Relaxed structures: TiNiCuAl

In TiNiCuAl, every Ti atom was replaced by Zr, Mo or W. Each began in the structure of TiNiCuAl, and the atoms and the lattice relaxed within its symmetry.

TiNiCuAl (F-43m), relaxed in LDA (ABINIT):
{"group": "F-43m", "cell": {"a": 5.823}, "sites": [["Al", "4b", 0, 0, 0.5], ["Cu", "4d", 0.25, 0.25, 0.75], ["Ni", "4c", 0.25, 0.25, 0.25], ["Ti", "4a", 0, 0, 0]]}

ZrNiCuAl (F-43m), relaxed in LDA (ABINIT):
{"group": "F-43m", "cell": {"a": 6.05}, "sites": [["Al", "4b", 0, 0, 0.5], ["Cu", "4d", 0.25, 0.25, 0.75], ["Ni", "4c", 0.25, 0.25, 0.25], ["Zr", "4a", 0, 0, 0]]}

MoNiCuAl (F-43m), spin-polarized, relaxed in PBEsol (VASP):
{"group": "F-43m", "cell": {"a": 5.9}, "sites": [["Al", "4b", 0, 0, 0.5], ["Cu", "4d", 0.25, 0.25, 0.75], ["Mo", "4a", 0, 0, 0], ["Ni", "4c", 0.25, 0.25, 0.25]]}

MoNiCuAl (F-43m), spin-polarized, relaxed in LDA (ABINIT) (doubtful):
{"group": "F-43m", "cell": {"a": 5.843}, "sites": [["Al", "4b", 0, 0, 0.5], ["Cu", "4d", 0.25, 0.25, 0.75], ["Mo", "4a", 0, 0, 0], ["Ni", "4c", 0.25, 0.25, 0.25]]}

WNiCuAl (F-43m), relaxed in PBEsol (VASP):
{"group": "F-43m", "cell": {"a": 5.904}, "sites": [["Al", "4b", 0, 0, 0.5], ["Cu", "4d", 0.25, 0.25, 0.75], ["Ni", "4c", 0.25, 0.25, 0.25], ["W", "4a", 0, 0, 0]]}

WNiCuAl (F-43m), relaxed in LDA (ABINIT):
{"group": "F-43m", "cell": {"a": 5.845}, "sites": [["Al", "4b", 0, 0, 0.5], ["Cu", "4d", 0.25, 0.25, 0.75], ["Ni", "4c", 0.25, 0.25, 0.25], ["W", "4a", 0, 0, 0]]}

MoNiCuAl (F-43m), held on the lattice of TiNiCuAl, spin-polarized, relaxed in r2SCAN (VASP):
{"group": "F-43m", "cell": {"a": 5.911}, "sites": [["Al", "4b", 0, 0, 0.5], ["Cu", "4d", 0.25, 0.25, 0.75], ["Mo", "4a", 0, 0, 0], ["Ni", "4c", 0.25, 0.25, 0.25]]}

MoNiCuAl (F-43m), held on the lattice of TiNiCuAl, spin-polarized, relaxed in PBEsol (VASP):
{"group": "F-43m", "cell": {"a": 5.889}, "sites": [["Al", "4b", 0, 0, 0.5], ["Cu", "4d", 0.25, 0.25, 0.75], ["Mo", "4a", 0, 0, 0], ["Ni", "4c", 0.25, 0.25, 0.25]]}

MoNiCuAl (F-43m), held on the lattice of TiNiCuAl, spin-polarized, relaxed in LDA (ABINIT) (doubtful):
{"group": "F-43m", "cell": {"a": 5.823}, "sites": [["Al", "4b", 0, 0, 0.5], ["Cu", "4d", 0.25, 0.25, 0.75], ["Mo", "4a", 0, 0, 0], ["Ni", "4c", 0.25, 0.25, 0.25]]}
